Relaxed structures: In2AlGaN4

One point defect at a time was put into In2AlGaN4: N vacancy (next to 1 Al, 2 Ga and 1 In); Al-on-In antisite (site 2 of 2); N interstitial. The perfect cell has 32 atoms. Its lattice was held, and the atoms relaxed.

A neutral N vacancy (next to 1 Al, 2 Ga and 1 In) in In2AlGaN4 (Pm), 32-atom cell, relaxed in PBE (VASP):
31
Lattice="0 5.9063 5.402 0 -5.9281 5.4256 6.7096 0.0109 -5.4138" pbc="T T T"
Al 5.028 -0.487 -2.702
In 6.707 2.411 -2.748
N 3.349 0.302 -2.001
N 6.694 0.319 -2.042
In 5.01 -2.418 0.015
Ga 6.587 0.416 -0.05
Ga 3.315 0.503 0.036
In 5.054 3.499 0.003
N 3.291 2.393 0.505
N 1.677 -0.369 0.775
N 4.962 -0.361 0.789
Al 1.677 -0.483 2.709
Al 5.036 -0.498 2.711
In 3.357 2.4 2.666
In 3.343 -3.517 2.775
N 1.677 -2.271 3.266
N 5.044 -2.297 3.262
N 1.677 3.583 3.3
N 5.02 3.62 3.25
N 3.371 0.309 3.372
Ga 3.477 0.406 5.364
Ga 0.04 -5.425 5.462
In 1.677 -2.077 5.487
In 1.677 3.446 5.475
N 0.064 -3.535 5.931
N 0.005 2.224 6.002
N 3.35 2.224 6.002
N 5.102 -0.372 6.203
In 0.011 2.389 8.177
Al 1.677 -0.535 8.406
N 0.006 0.28 8.826

A neutral Al-on-In antisite (site 2 of 2) in In2AlGaN4 (Pm), 32-atom cell, relaxed in PBE (VASP):
32
Lattice="0 5.9063 5.402 0 -5.9281 5.4256 6.7096 0.0109 -5.4138" pbc="T T T"
Al 5.029 -0.462 -2.686
N 3.337 0.311 -2.013
N 6.703 0.332 -2.006
In 5.044 -2.395 0.023
Ga 3.318 0.5 0.013
In 5.02 3.522 0.011
N 3.197 2.436 0.477
N 3.355 -3.614 0.611
N 1.677 -0.361 0.836
N 5.004 -0.327 0.787
Al 5.035 -0.473 2.727
In 0.017 2.406 2.67
In 3.338 2.406 2.67
In 3.329 -3.502 2.785
Al 1.677 -0.494 2.786
N 5.019 3.626 3.246
N 5.045 -2.291 3.258
N 1.677 3.612 3.286
N 3.362 0.321 3.408
N 1.677 -2.271 3.485
Ga 0.037 -5.429 5.439
Al 1.677 -2.435 5.401
Ga 0.009 0.417 5.431
Ga 3.345 0.417 5.431
In 1.677 3.506 5.428
N 0.158 -3.492 5.902
N 0 2.292 6.013
N 1.677 -0.585 6.134
N 5.06 -0.338 6.201
Al 1.677 -0.536 8.106
In 0.026 2.404 8.187
N 0.018 0.289 8.814

A neutral N interstitial in In2AlGaN4 (Pm), 32-atom cell, spin-polarized, relaxed in PBE (VASP):
33
Lattice="0 5.9063 5.402 0 -5.9281 5.4256 6.7096 0.0109 -5.4138" pbc="T T T"
In 6.686 2.617 -2.903
Al 4.761 -0.502 -2.795
N 6.199 0.613 -2.406
N 3.239 0.299 -1.957
In 4.992 -2.332 -0.046
Ga 3.346 0.466 0.029
In 5.055 3.457 -0.01
Ga 6.687 -5.463 0.087
N 3.345 2.317 0.561
N 1.684 -0.357 0.828
N 5.023 -0.349 0.832
In 3.397 -3.588 2.714
Al 1.908 -0.54 2.729
In 3.331 2.382 2.714
Al 5.062 -0.47 2.763
N 1.759 -2.334 3.223
N 4.99 3.654 3.209
N 5 -2.272 3.268
N 1.663 3.597 3.308
N 3.459 0.325 3.415
N 6.707 0.294 3.445
N 0.491 0.135 3.801
In 1.73 -2.361 5.373
Ga 3.355 0.452 5.403
In 1.653 3.478 5.469
Ga 0.071 0.39 5.676
N 0.002 -3.541 5.796
N 3.376 2.308 5.956
N 4.972 -0.416 6.132
N 0.001 2.281 6.062
N 1.767 -0.404 6.321
Al 1.644 -0.515 8.22
In 0 2.409 8.225
